GePbCSn (P3m1)

This crystal was built from GeSiCSn (P3m1; itself made from SiC by substitution) by replacing Si by Pb.

How was it computed?
The geometry is from PBEsol (GPAW, 550 eV cutoff) under symmetry constraints. Values from the machine-learned potential PET-OMAD-S follow a separate relaxation.

Computing times, on virtual CPUs of a shared server
Method | k-points | One run
PBEsol (GPAW) | 11×11×6 | 76 s on 2 CPUs
r2SCAN (VASP) | 11×11×6 | not given
PET-OMAD-S | n/a | under 1 s on 1 CPU
One run is the wall time to compute the 4-atom cell from scratch, at fixed geometry with those k-points, plus any analysis of its bands, orbitals and charges, which differs between methods.

The cell's proportions changed by 47% as it relaxed. A machine-learned potential finds that this structure, once disturbed, distorts and gains at least 95 meV per atom. The density of states is a broadened average over interpolated bands, and can be 20% or more from the value at the Fermi level itself. The formation energy's elemental references include diamond-cubic C. The Fermi velocity is from interpolated bands, which at times puts it 10 to 20% too low.

Where are the atoms?
The crystal is trigonal (P3m1). Its primitive cell in extended XYZ format, in Å:
4
Lattice="3.4595 0 0 -1.7297 -2.996 0 0 0 -8.4815" pbc="T T T"
C 1.73 -0.999 -1.004
Pb 1.73 -0.999 -3.376
Ge 0 -1.997 -5.958
Sn 0 -1.997 -0.265

What does the calculation predict?
Property | Method and value
Formation energy (eV/atom) | PBEsol gives 0.739, PET-OMAD-S gives 0.752
Volume per atom (Å³) | PBEsol gives 21.98, PET-OMAD-S gives 22.05
Density of states at E_F (states/eV per atom) | PBEsol gives 0.50
Mean Fermi velocity (10⁵ m/s) | PBEsol gives 6.7

It has no band gap in PBEsol.

What is known of its stability?
At 0 K, PET-OMAD-S finds almost no stiffness against one strain. In PBEsol it is unstable against its elements.